Relaxed structures: RuPdGaAl

In RuPdGaAl, every Pd atom was replaced by Cu, Zn or Ag. Each began in the structure of RuPdGaAl, and the atoms and the lattice relaxed within its symmetry.

RuPdGaAl (F-43m), relaxed in optB88-vdW (VASP):
{"group": "F-43m", "cell": {"a": 6.081}, "sites": [["Al", "4d", 0.25, 0.25, 0.75], ["Ga", "4c", 0.25, 0.25, 0.25], ["Pd", "4b", 0, 0, 0.5], ["Ru", "4a", 0, 0, 0]]}

RuPdGaAl (F-43m), relaxed in OFR2 (VASP):
{"group": "F-43m", "cell": {"a": 6.009}, "sites": [["Al", "4d", 0.25, 0.25, 0.75], ["Ga", "4c", 0.25, 0.25, 0.25], ["Pd", "4b", 0, 0, 0.5], ["Ru", "4a", 0, 0, 0]]}

RuPdGaAl (F-43m), relaxed in r2SCAN+D3(BJ)-ATM (our DFT code):
{"group": "F-43m", "cell": {"a": 6.011}, "sites": [["Al", "4d", 0.25, 0.25, 0.75], ["Ga", "4c", 0.25, 0.25, 0.25], ["Pd", "4b", 0, 0, 0.5], ["Ru", "4a", 0, 0, 0]]}

RuPdGaAl (F-43m), relaxed in HSE03 (our DFT code):
{"group": "F-43m", "cell": {"a": 6.021}, "sites": [["Al", "4d", 0.25, 0.25, 0.75], ["Ga", "4c", 0.25, 0.25, 0.25], ["Pd", "4b", 0, 0, 0.5], ["Ru", "4a", 0, 0, 0]]}

RuPdGaAl (F-43m), relaxed in LDA (SIESTA):
{"group": "F-43m", "cell": {"a": 5.976}, "sites": [["Al", "4d", 0.25, 0.25, 0.75], ["Ga", "4c", 0.25, 0.25, 0.25], ["Pd", "4b", 0, 0, 0.5], ["Ru", "4a", 0, 0, 0]]}

RuCuGaAl (F-43m), relaxed in PBEsol (our DFT code):
{"group": "F-43m", "cell": {"a": 5.943}, "sites": [["Al", "4d", 0.25, 0.25, 0.75], ["Cu", "4b", 0, 0, 0.5], ["Ga", "4c", 0.25, 0.25, 0.25], ["Ru", "4a", 0, 0, 0]]}

RuCuGaAl (F-43m), relaxed in optB88-vdW (VASP):
{"group": "F-43m", "cell": {"a": 6.015}, "sites": [["Al", "4d", 0.25, 0.25, 0.75], ["Cu", "4b", 0, 0, 0.5], ["Ga", "4c", 0.25, 0.25, 0.25], ["Ru", "4a", 0, 0, 0]]}

RuCuGaAl (F-43m), relaxed in OFR2 (VASP):
{"group": "F-43m", "cell": {"a": 5.939}, "sites": [["Al", "4d", 0.25, 0.25, 0.75], ["Cu", "4b", 0, 0, 0.5], ["Ga", "4c", 0.25, 0.25, 0.25], ["Ru", "4a", 0, 0, 0]]}

RuCuGaAl (F-43m), relaxed in r2SCAN+D3(BJ)-ATM (our DFT code):
{"group": "F-43m", "cell": {"a": 5.938}, "sites": [["Al", "4d", 0.25, 0.25, 0.75], ["Cu", "4b", 0, 0, 0.5], ["Ga", "4c", 0.25, 0.25, 0.25], ["Ru", "4a", 0, 0, 0]]}

RuCuGaAl (F-43m), relaxed in HSE03 (our DFT code):
{"group": "F-43m", "cell": {"a": 5.97}, "sites": [["Al", "4d", 0.25, 0.25, 0.75], ["Cu", "4b", 0, 0, 0.5], ["Ga", "4c", 0.25, 0.25, 0.25], ["Ru", "4a", 0, 0, 0]]}

RuCuGaAl (F-43m), relaxed in HSE06 (our DFT code):
{"group": "F-43m", "cell": {"a": 5.965}, "sites": [["Al", "4d", 0.25, 0.25, 0.75], ["Cu", "4b", 0, 0, 0.5], ["Ga", "4c", 0.25, 0.25, 0.25], ["Ru", "4a", 0, 0, 0]]}

RuCuGaAl (F-43m), relaxed in LDA (SIESTA):
{"group": "F-43m", "cell": {"a": 5.9}, "sites": [["Al", "4d", 0.25, 0.25, 0.75], ["Cu", "4b", 0, 0, 0.5], ["Ga", "4c", 0.25, 0.25, 0.25], ["Ru", "4a", 0, 0, 0]]}

RuZnGaAl (F-43m), unstable to distortion according to a learned potential, relaxed in PBEsol (our DFT code):
{"group": "F-43m", "cell": {"a": 6.044}, "sites": [["Al", "4d", 0.25, 0.25, 0.75], ["Ga", "4c", 0.25, 0.25, 0.25], ["Ru", "4a", 0, 0, 0], ["Zn", "4b", 0, 0, 0.5]]}

RuZnGaAl (F-43m), unstable to distortion according to a learned potential, relaxed in optB88-vdW (VASP):
{"group": "F-43m", "cell": {"a": 6.125}, "sites": [["Al", "4d", 0.25, 0.25, 0.75], ["Ga", "4c", 0.25, 0.25, 0.25], ["Ru", "4a", 0, 0, 0], ["Zn", "4b", 0, 0, 0.5]]}

RuZnGaAl (F-43m), unstable to distortion according to a learned potential, relaxed in OFR2 (VASP):
{"group": "F-43m", "cell": {"a": 6.036}, "sites": [["Al", "4d", 0.25, 0.25, 0.75], ["Ga", "4c", 0.25, 0.25, 0.25], ["Ru", "4a", 0, 0, 0], ["Zn", "4b", 0, 0, 0.5]]}

RuZnGaAl (F-43m), unstable to distortion according to a learned potential, relaxed in r2SCAN+D3(BJ)-ATM (our DFT code):
{"group": "F-43m", "cell": {"a": 6.037}, "sites": [["Al", "4d", 0.25, 0.25, 0.75], ["Ga", "4c", 0.25, 0.25, 0.25], ["Ru", "4a", 0, 0, 0], ["Zn", "4b", 0, 0, 0.5]]}

RuZnGaAl (F-43m), unstable to distortion according to a learned potential, relaxed in HSE03 (our DFT code):
{"group": "F-43m", "cell": {"a": 6.069}, "sites": [["Al", "4d", 0.25, 0.25, 0.75], ["Ga", "4c", 0.25, 0.25, 0.25], ["Ru", "4a", 0, 0, 0], ["Zn", "4b", 0, 0, 0.5]]}

RuZnGaAl (F-43m), unstable to distortion according to a learned potential, relaxed in HSE06 (our DFT code):
{"group": "F-43m", "cell": {"a": 6.063}, "sites": [["Al", "4d", 0.25, 0.25, 0.75], ["Ga", "4c", 0.25, 0.25, 0.25], ["Ru", "4a", 0, 0, 0], ["Zn", "4b", 0, 0, 0.5]]}

RuZnGaAl (F-43m), unstable to distortion according to a learned potential, relaxed in LDA (SIESTA):
{"group": "F-43m", "cell": {"a": 5.989}, "sites": [["Al", "4d", 0.25, 0.25, 0.75], ["Ga", "4c", 0.25, 0.25, 0.25], ["Ru", "4a", 0, 0, 0], ["Zn", "4b", 0, 0, 0.5]]}

RuAgGaAl (F-43m), relaxed in PBEsol (our DFT code):
{"group": "F-43m", "cell": {"a": 6.129}, "sites": [["Ag", "4b", 0, 0, 0.5], ["Al", "4d", 0.25, 0.25, 0.75], ["Ga", "4c", 0.25, 0.25, 0.25], ["Ru", "4a", 0, 0, 0]]}

RuAgGaAl (F-43m), relaxed in optB88-vdW (VASP):
{"group": "F-43m", "cell": {"a": 6.209}, "sites": [["Ag", "4b", 0, 0, 0.5], ["Al", "4d", 0.25, 0.25, 0.75], ["Ga", "4c", 0.25, 0.25, 0.25], ["Ru", "4a", 0, 0, 0]]}

RuAgGaAl (F-43m), relaxed in OFR2 (VASP):
{"group": "F-43m", "cell": {"a": 6.125}, "sites": [["Ag", "4b", 0, 0, 0.5], ["Al", "4d", 0.25, 0.25, 0.75], ["Ga", "4c", 0.25, 0.25, 0.25], ["Ru", "4a", 0, 0, 0]]}

RuAgGaAl (F-43m), relaxed in r2SCAN+D3(BJ)-ATM (our DFT code):
{"group": "F-43m", "cell": {"a": 6.131}, "sites": [["Ag", "4b", 0, 0, 0.5], ["Al", "4d", 0.25, 0.25, 0.75], ["Ga", "4c", 0.25, 0.25, 0.25], ["Ru", "4a", 0, 0, 0]]}

RuAgGaAl (F-43m), relaxed in HSE03 (our DFT code):
{"group": "F-43m", "cell": {"a": 6.155}, "sites": [["Ag", "4b", 0, 0, 0.5], ["Al", "4d", 0.25, 0.25, 0.75], ["Ga", "4c", 0.25, 0.25, 0.25], ["Ru", "4a", 0, 0, 0]]}

RuAgGaAl (F-43m), relaxed in HSE06 (our DFT code):
{"group": "F-43m", "cell": {"a": 6.149}, "sites": [["Ag", "4b", 0, 0, 0.5], ["Al", "4d", 0.25, 0.25, 0.75], ["Ga", "4c", 0.25, 0.25, 0.25], ["Ru", "4a", 0, 0, 0]]}

RuAgGaAl (F-43m), relaxed in LDA (SIESTA):
{"group": "F-43m", "cell": {"a": 6.091}, "sites": [["Ag", "4b", 0, 0, 0.5], ["Al", "4d", 0.25, 0.25, 0.75], ["Ga", "4c", 0.25, 0.25, 0.25], ["Ru", "4a", 0, 0, 0]]}

RuCuGaAl (F-43m), held on the lattice of RuPdGaAl, relaxed in r2SCAN (our DFT code):
{"group": "F-43m", "cell": {"a": 6.027}, "sites": [["Al", "4d", 0.25, 0.25, 0.75], ["Cu", "4b", 0, 0, 0.5], ["Ga", "4c", 0.25, 0.25, 0.25], ["Ru", "4a", 0, 0, 0]]}

RuCuGaAl (F-43m), held on the lattice of RuPdGaAl, relaxed in PBEsol (our DFT code):
{"group": "F-43m", "cell": {"a": 6.01}, "sites": [["Al", "4d", 0.25, 0.25, 0.75], ["Cu", "4b", 0, 0, 0.5], ["Ga", "4c", 0.25, 0.25, 0.25], ["Ru", "4a", 0, 0, 0]]}

RuCuGaAl (F-43m), held on the lattice of RuPdGaAl, relaxed in optB88-vdW (VASP):
{"group": "F-43m", "cell": {"a": 6.081}, "sites": [["Al", "4d", 0.25, 0.25, 0.75], ["Cu", "4b", 0, 0, 0.5], ["Ga", "4c", 0.25, 0.25, 0.25], ["Ru", "4a", 0, 0, 0]]}

RuCuGaAl (F-43m), held on the lattice of RuPdGaAl, relaxed in OFR2 (VASP):
{"group": "F-43m", "cell": {"a": 6.009}, "sites": [["Al", "4d", 0.25, 0.25, 0.75], ["Cu", "4b", 0, 0, 0.5], ["Ga", "4c", 0.25, 0.25, 0.25], ["Ru", "4a", 0, 0, 0]]}

RuCuGaAl (F-43m), held on the lattice of RuPdGaAl, relaxed in r2SCAN+D3(BJ)-ATM (our DFT code):
{"group": "F-43m", "cell": {"a": 6.011}, "sites": [["Al", "4d", 0.25, 0.25, 0.75], ["Cu", "4b", 0, 0, 0.5], ["Ga", "4c", 0.25, 0.25, 0.25], ["Ru", "4a", 0, 0, 0]]}

RuCuGaAl (F-43m), held on the lattice of RuPdGaAl, relaxed in HSE03 (our DFT code):
{"group": "F-43m", "cell": {"a": 6.021}, "sites": [["Al", "4d", 0.25, 0.25, 0.75], ["Cu", "4b", 0, 0, 0.5], ["Ga", "4c", 0.25, 0.25, 0.25], ["Ru", "4a", 0, 0, 0]]}

RuCuGaAl (F-43m), held on the lattice of RuPdGaAl, relaxed in HSE06 (our DFT code):
{"group": "F-43m", "cell": {"a": 6.016}, "sites": [["Al", "4d", 0.25, 0.25, 0.75], ["Cu", "4b", 0, 0, 0.5], ["Ga", "4c", 0.25, 0.25, 0.25], ["Ru", "4a", 0, 0, 0]]}

RuCuGaAl (F-43m), held on the lattice of RuPdGaAl, relaxed in LDA (SIESTA):
{"group": "F-43m", "cell": {"a": 5.976}, "sites": [["Al", "4d", 0.25, 0.25, 0.75], ["Cu", "4b", 0, 0, 0.5], ["Ga", "4c", 0.25, 0.25, 0.25], ["Ru", "4a", 0, 0, 0]]}
